Relaxed structures: AgInSn2

In AgInSn2, every In atom was replaced by Cu, Ga, Sb or Au. Each began in the structure of AgInSn2, and the atoms and the lattice relaxed within its symmetry.

AgInSn2 (P4/mmm), relaxed in LDA (VASP):
{"group": "P4/mmm", "cell": {"a": 3.259, "c": 8.635}, "sites": [["Ag", "1a", 0, 0, 0], ["In", "1b", 0, 0, 0.5], ["Sn", "2h", 0.5, 0.5, 0.2202]]}

AgInSn2 (P4/mmm), relaxed in r2SCAN+rVV10+SOC (our DFT code):
{"group": "P4/mmm", "cell": {"a": 3.286, "c": 8.822}, "sites": [["Ag", "1a", 0, 0, 0], ["In", "1b", 0, 0, 0.5], ["Sn", "2h", 0.5, 0.5, 0.222]]}

AgInSn2 (P4/mmm), relaxed in SCAN+rVV10 (VASP) (doubtful: it relaxed to a cell whose proportions differ from the given one's by over 8%):
{"group": "P4/mmm", "cell": {"a": 3.195, "c": 9.449}, "sites": [["Ag", "1a", 0, 0, 0], ["In", "1b", 0, 0, 0.5], ["Sn", "2h", 0.5, 0.5, 0.2151]]}

AgInSn2 (P4/mmm), relaxed in HSEsol (our DFT code):
{"group": "P4/mmm", "cell": {"a": 3.29, "c": 8.756}, "sites": [["Ag", "1a", 0, 0, 0], ["In", "1b", 0, 0, 0.5], ["Sn", "2h", 0.5, 0.5, 0.2191]]}

AgInSn2 (P4/mmm), relaxed in WC (SIESTA):
{"group": "P4/mmm", "cell": {"a": 3.301, "c": 8.843}, "sites": [["Ag", "1a", 0, 0, 0], ["In", "1b", 0, 0, 0.5], ["Sn", "2h", 0.5, 0.5, 0.2196]]}

AgCuSn2 (P4/mmm), unstable to distortion according to a learned potential, relaxed in r2SCAN+rVV10+SOC (our DFT code):
{"group": "P4/mmm", "cell": {"a": 3.113, "c": 8.132}, "sites": [["Ag", "1a", 0, 0, 0], ["Cu", "1b", 0, 0, 0.5], ["Sn", "2h", 0.5, 0.5, 0.2745]]}

AgCuSn2 (P4/mmm), unstable to distortion according to a learned potential, relaxed in SCAN+rVV10 (VASP):
{"group": "P4/mmm", "cell": {"a": 3.105, "c": 8.158}, "sites": [["Ag", "1a", 0, 0, 0], ["Cu", "1b", 0, 0, 0.5], ["Sn", "2h", 0.5, 0.5, 0.2751]]}

AgCuSn2 (P4/mmm), unstable to distortion according to a learned potential, relaxed in HSEsol (our DFT code):
{"group": "P4/mmm", "cell": {"a": 3.07, "c": 8.292}, "sites": [["Ag", "1a", 0, 0, 0], ["Cu", "1b", 0, 0, 0.5], ["Sn", "2h", 0.5, 0.5, 0.2711]]}

AgCuSn2 (P4/mmm), unstable to distortion according to a learned potential, relaxed in WC (SIESTA):
{"group": "P4/mmm", "cell": {"a": 3.138, "c": 8.017}, "sites": [["Ag", "1a", 0, 0, 0], ["Cu", "1b", 0, 0, 0.5], ["Sn", "2h", 0.5, 0.5, 0.2712]]}

AgGaSn2 (P4/mmm), relaxed in r2SCAN (our DFT code):
{"group": "P4/mmm", "cell": {"a": 3.275, "c": 8.325}, "sites": [["Ag", "1a", 0, 0, 0], ["Ga", "1b", 0, 0, 0.5], ["Sn", "2h", 0.5, 0.5, 0.243]]}

AgGaSn2 (P4/mmm), relaxed in PBEsol (our DFT code):
{"group": "P4/mmm", "cell": {"a": 3.252, "c": 8.205}, "sites": [["Ag", "1a", 0, 0, 0], ["Ga", "1b", 0, 0, 0.5], ["Sn", "2h", 0.5, 0.5, 0.2404]]}

AgGaSn2 (P4/mmm), relaxed in r2SCAN+rVV10+SOC (our DFT code):
{"group": "P4/mmm", "cell": {"a": 3.249, "c": 8.293}, "sites": [["Ag", "1a", 0, 0, 0], ["Ga", "1b", 0, 0, 0.5], ["Sn", "2h", 0.5, 0.5, 0.2428]]}

AgGaSn2 (P4/mmm), relaxed in SCAN+rVV10 (VASP):
{"group": "P4/mmm", "cell": {"a": 3.26, "c": 8.245}, "sites": [["Ag", "1a", 0, 0, 0], ["Ga", "1b", 0, 0, 0.5], ["Sn", "2h", 0.5, 0.5, 0.2421]]}

AgGaSn2 (P4/mmm), relaxed in HSE06 (our DFT code):
{"group": "P4/mmm", "cell": {"a": 3.285, "c": 8.396}, "sites": [["Ag", "1a", 0, 0, 0], ["Ga", "1b", 0, 0, 0.5], ["Sn", "2h", 0.5, 0.5, 0.2398]]}

AgGaSn2 (P4/mmm), relaxed in HSEsol (our DFT code):
{"group": "P4/mmm", "cell": {"a": 3.249, "c": 8.257}, "sites": [["Ag", "1a", 0, 0, 0], ["Ga", "1b", 0, 0, 0.5], ["Sn", "2h", 0.5, 0.5, 0.2389]]}

AgGaSn2 (P4/mmm), relaxed in WC (SIESTA):
{"group": "P4/mmm", "cell": {"a": 3.272, "c": 8.286}, "sites": [["Ag", "1a", 0, 0, 0], ["Ga", "1b", 0, 0, 0.5], ["Sn", "2h", 0.5, 0.5, 0.2393]]}

AgSbSn2 (P4/mmm), unstable to distortion according to a learned potential, relaxed in r2SCAN+rVV10+SOC (our DFT code):
{"group": "P4/mmm", "cell": {"a": 3.274, "c": 8.98}, "sites": [["Ag", "1a", 0, 0, 0], ["Sb", "1b", 0, 0, 0.5], ["Sn", "2h", 0.5, 0.5, 0.2197]]}

AgSbSn2 (P4/mmm), unstable to distortion according to a learned potential, relaxed in SCAN+rVV10 (VASP):
{"group": "P4/mmm", "cell": {"a": 3.269, "c": 8.968}, "sites": [["Ag", "1a", 0, 0, 0], ["Sb", "1b", 0, 0, 0.5], ["Sn", "2h", 0.5, 0.5, 0.2204]]}

AgSbSn2 (P4/mmm), unstable to distortion according to a learned potential, relaxed in WC (SIESTA):
{"group": "P4/mmm", "cell": {"a": 3.308, "c": 8.897}, "sites": [["Ag", "1a", 0, 0, 0], ["Sb", "1b", 0, 0, 0.5], ["Sn", "2h", 0.5, 0.5, 0.2176]]}

AgAuSn2 (P4/mmm), unstable to distortion according to a learned potential, relaxed in PBEsol (our DFT code):
{"group": "P4/mmm", "cell": {"a": 3.246, "c": 7.981}, "sites": [["Ag", "1a", 0, 0, 0], ["Au", "1b", 0, 0, 0.5], ["Sn", "2h", 0.5, 0.5, 0.2543]]}

AgAuSn2 (P4/mmm), unstable to distortion according to a learned potential, relaxed in LDA (VASP):
{"group": "P4/mmm", "cell": {"a": 3.219, "c": 7.906}, "sites": [["Ag", "1a", 0, 0, 0], ["Au", "1b", 0, 0, 0.5], ["Sn", "2h", 0.5, 0.5, 0.2531]]}

AgAuSn2 (P4/mmm), unstable to distortion according to a learned potential, relaxed in r2SCAN+rVV10+SOC (our DFT code):
{"group": "P4/mmm", "cell": {"a": 3.217, "c": 8.181}, "sites": [["Ag", "1a", 0, 0, 0], ["Au", "1b", 0, 0, 0.5], ["Sn", "2h", 0.5, 0.5, 0.2574]]}

AgAuSn2 (P4/mmm), unstable to distortion according to a learned potential, relaxed in SCAN+rVV10 (VASP):
{"group": "P4/mmm", "cell": {"a": 3.225, "c": 8.136}, "sites": [["Ag", "1a", 0, 0, 0], ["Au", "1b", 0, 0, 0.5], ["Sn", "2h", 0.5, 0.5, 0.2589]]}

AgAuSn2 (P4/mmm), unstable to distortion according to a learned potential, relaxed in HSE06 (our DFT code):
{"group": "P4/mmm", "cell": {"a": 3.221, "c": 8.456}, "sites": [["Ag", "1a", 0, 0, 0], ["Au", "1b", 0, 0, 0.5], ["Sn", "2h", 0.5, 0.5, 0.2609]]}

AgAuSn2 (P4/mmm), unstable to distortion according to a learned potential, relaxed in HSEsol (our DFT code):
{"group": "P4/mmm", "cell": {"a": 3.151, "c": 8.457}, "sites": [["Ag", "1a", 0, 0, 0], ["Au", "1b", 0, 0, 0.5], ["Sn", "2h", 0.5, 0.5, 0.258]]}

AgAuSn2 (P4/mmm), unstable to distortion according to a learned potential, relaxed in WC (SIESTA):
{"group": "P4/mmm", "cell": {"a": 3.287, "c": 7.894}, "sites": [["Ag", "1a", 0, 0, 0], ["Au", "1b", 0, 0, 0.5], ["Sn", "2h", 0.5, 0.5, 0.254]]}

AgAuSn2 (P4/mmm), held on the lattice of AgInSn2, relaxed in r2SCAN (our DFT code):
{"group": "P4/mmm", "cell": {"a": 3.303, "c": 8.928}, "sites": [["Ag", "1a", 0, 0, 0], ["Au", "1b", 0, 0, 0.5], ["Sn", "2h", 0.5, 0.5, 0.2701]]}

AgAuSn2 (P4/mmm), held on the lattice of AgInSn2, relaxed in PBEsol (our DFT code):
{"group": "P4/mmm", "cell": {"a": 3.287, "c": 8.727}, "sites": [["Ag", "1a", 0, 0, 0], ["Au", "1b", 0, 0, 0.5], ["Sn", "2h", 0.5, 0.5, 0.2638]]}

AgAuSn2 (P4/mmm), held on the lattice of AgInSn2, relaxed in r2SCAN+rVV10+SOC (our DFT code):
{"group": "P4/mmm", "cell": {"a": 3.286, "c": 8.822}, "sites": [["Ag", "1a", 0, 0, 0], ["Au", "1b", 0, 0, 0.5], ["Sn", "2h", 0.5, 0.5, 0.2693]]}

AgAuSn2 (P4/mmm), held on the lattice of AgInSn2, relaxed in SCAN+rVV10 (VASP) (doubtful: it relaxed to a cell whose proportions differ from the given one's by over 8%):
{"group": "P4/mmm", "cell": {"a": 3.194, "c": 9.452}, "sites": [["Ag", "1a", 0, 0, 0], ["Au", "1b", 0, 0, 0.5], ["Sn", "2h", 0.5, 0.5, 0.2775]]}

AgAuSn2 (P4/mmm), held on the lattice of AgInSn2, relaxed in HSE06 (our DFT code):
{"group": "P4/mmm", "cell": {"a": 3.326, "c": 8.927}, "sites": [["Ag", "1a", 0, 0, 0], ["Au", "1b", 0, 0, 0.5], ["Sn", "2h", 0.5, 0.5, 0.2724]]}

AgAuSn2 (P4/mmm), held on the lattice of AgInSn2, relaxed in HSEsol (our DFT code):
{"group": "P4/mmm", "cell": {"a": 3.29, "c": 8.754}, "sites": [["Ag", "1a", 0, 0, 0], ["Au", "1b", 0, 0, 0.5], ["Sn", "2h", 0.5, 0.5, 0.2691]]}

AgAuSn2 (P4/mmm), held on the lattice of AgInSn2, relaxed in WC (SIESTA):
{"group": "P4/mmm", "cell": {"a": 3.3, "c": 8.845}, "sites": [["Ag", "1a", 0, 0, 0], ["Au", "1b", 0, 0, 0.5], ["Sn", "2h", 0.5, 0.5, 0.2638]]}
